Relaxed structures: In5GaP6

A uniaxial stress strained In5GaP6 along [0001]. Positive strain is tensile. Indices refer to the conventional cell of the ordered crystal (P3m1). On the cubic axes of the simpler crystal in which Ga and In aren't told apart, [0001] is of the type <111>. The atoms and the rest of the lattice relaxed, so that the only stress is the imposed one.

In5GaP6 (P3m1), -1.5% uniaxial strain along [0001], relaxed in PBEsol (VASP):
{"group": "P3m1", "cell": {"a": 4.121, "c": 19.834}, "sites": [["Ga", "1a", 0, 0, 0.5001], ["In", "1a", 0, 0, 0.0004], ["In", "1b", "1/3", "2/3", 0.1702], ["In", "1b", "1/3", "2/3", 0.6609], ["In", "1c", "2/3", "1/3", 0.3399], ["In", "1c", "2/3", "1/3", 0.8307], ["P", "1a", 0, 0, 0.3821], ["P", "1a", 0, 0, 0.8733], ["P", "1b", "1/3", "2/3", 0.043], ["P", "1b", "1/3", "2/3", 0.5331], ["P", "1c", "2/3", "1/3", 0.2127], ["P", "1c", "2/3", "1/3", 0.7036]]}

In5GaP6 (P3m1), -0.75% uniaxial strain along [0001], relaxed in PBEsol (VASP):
{"group": "P3m1", "cell": {"a": 4.114, "c": 19.985}, "sites": [["Ga", "1a", 0, 0, 0.4998], ["In", "1a", 0, 0, 0.0001], ["In", "1b", "1/3", "2/3", 0.1699], ["In", "1b", "1/3", "2/3", 0.6606], ["In", "1c", "2/3", "1/3", 0.3396], ["In", "1c", "2/3", "1/3", 0.8304], ["P", "1a", 0, 0, 0.3824], ["P", "1a", 0, 0, 0.8736], ["P", "1b", "1/3", "2/3", 0.0433], ["P", "1b", "1/3", "2/3", 0.5334], ["P", "1c", "2/3", "1/3", 0.213], ["P", "1c", "2/3", "1/3", 0.7039]]}

In5GaP6 (P3m1), +0.75% uniaxial strain along [0001], relaxed in PBEsol (VASP):
{"group": "P3m1", "cell": {"a": 4.099, "c": 20.287}, "sites": [["Ga", "1a", 0, 0, 0.4993], ["In", "1a", 0, 0, 0.9996], ["In", "1b", "1/3", "2/3", 0.1694], ["In", "1b", "1/3", "2/3", 0.6601], ["In", "1c", "2/3", "1/3", 0.339], ["In", "1c", "2/3", "1/3", 0.8299], ["P", "1a", 0, 0, 0.3829], ["P", "1a", 0, 0, 0.8741], ["P", "1b", "1/3", "2/3", 0.0438], ["P", "1b", "1/3", "2/3", 0.5339], ["P", "1c", "2/3", "1/3", 0.2135], ["P", "1c", "2/3", "1/3", 0.7044]]}

In5GaP6 (P3m1), +1.5% uniaxial strain along [0001], relaxed in PBEsol (VASP):
{"group": "P3m1", "cell": {"a": 4.093, "c": 20.438}, "sites": [["Ga", "1a", 0, 0, 0.4991], ["In", "1a", 0, 0, 0.9994], ["In", "1b", "1/3", "2/3", 0.1692], ["In", "1b", "1/3", "2/3", 0.6599], ["In", "1c", "2/3", "1/3", 0.3388], ["In", "1c", "2/3", "1/3", 0.8297], ["P", "1a", 0, 0, 0.3831], ["P", "1a", 0, 0, 0.8743], ["P", "1b", "1/3", "2/3", 0.0441], ["P", "1b", "1/3", "2/3", 0.5341], ["P", "1c", "2/3", "1/3", 0.2138], ["P", "1c", "2/3", "1/3", 0.7046]]}

In5GaP6 (P3m1), +1.5% uniaxial strain along [0001], other dimensions held, relaxed in PBEsol (VASP):
{"group": "P3m1", "cell": {"a": 4.107, "c": 20.438}, "sites": [["Ga", "1a", 0, 0, 0.4991], ["In", "1a", 0, 0, 0.9995], ["In", "1b", "1/3", "2/3", 0.1693], ["In", "1b", "1/3", "2/3", 0.66], ["In", "1c", "2/3", "1/3", 0.3389], ["In", "1c", "2/3", "1/3", 0.8298], ["P", "1a", 0, 0, 0.383], ["P", "1a", 0, 0, 0.8742], ["P", "1b", "1/3", "2/3", 0.044], ["P", "1b", "1/3", "2/3", 0.5341], ["P", "1c", "2/3", "1/3", 0.2136], ["P", "1c", "2/3", "1/3", 0.7045]]}
